Crystal record: TiTaPtZn (P4mm)

This crystal was derived from ScTaPtZn (P4mm; itself made from CuZr by substitution) by replacing Sc by Zr, then replacing Zr by Ti.

Structure relaxed by r2SCAN in the program VASP. Relaxed separately: the machine-learned potential PET-MAD-S 1.6.

Computing times, on virtual CPUs of a shared server
Method | k-points | One run
r2SCAN (VASP) | 12×12×7 | not given
r2SCAN (GPAW) | 12×12×7 | 2.2 min on 4 CPUs
PET-MAD-S 1.6 | n/a | under 1 s on 1 CPU
One run is the wall time to compute the 4-atom cell from scratch, at fixed geometry with those k-points, plus any analysis of its bands, orbitals and charges, which differs between methods.

A machine-learned potential finds that this structure, once disturbed, distorts and gains at least 101 meV per atom. The density of states is a broadened average over interpolated bands, and can be 20% or more from the value at the Fermi level itself. The Fermi velocity is from interpolated bands, which at times puts it 10 to 20% too low.

The crystal is tetragonal (P4mm). Its primitive cell in POSCAR format:
TiTaPtZn
1.0
3.363 0 0
0 3.363 0
0 0 5.631
Ti Zn Ta Pt
1 1 1 1
Direct
0.5 0.5 0.7519
0 0 0.9934
0.5 0.5 0.2498
0 0 0.5049

At 0 K, PET-MAD-S 1.6 finds it unstable against strain.

Property | Method and value
Formation energy (eV/atom) | r2SCAN gives −0.354, PET-MAD-S 1.6 gives −0.340
Volume per atom (Å³) | r2SCAN gives 15.92, PET-MAD-S 1.6 gives 15.94
Density of states at E_F (states/eV per atom) | r2SCAN gives 0.89
Mean Fermi velocity (10⁵ m/s) | r2SCAN gives 3.8

It has no band gap in r2SCAN, and the states at the Fermi level are mainly Ti d and Ta d.